Relaxed structures: BaTiO3

In BaTiO3, every Ba atom was replaced by Mg, Ca or Pb. Each began in the structure of BaTiO3, and the atoms and the lattice relaxed within its symmetry.

PbTiO3 (Pm-3m), held on the lattice of BaTiO3, relaxed in PBEsol (ABINIT):
{"group": "Pm-3m", "cell": {"a": 3.973}, "sites": [["O", "3c", 0, 0.5, 0.5], ["Pb", "1a", 0, 0, 0], ["Ti", "1b", 0.5, 0.5, 0.5]]}
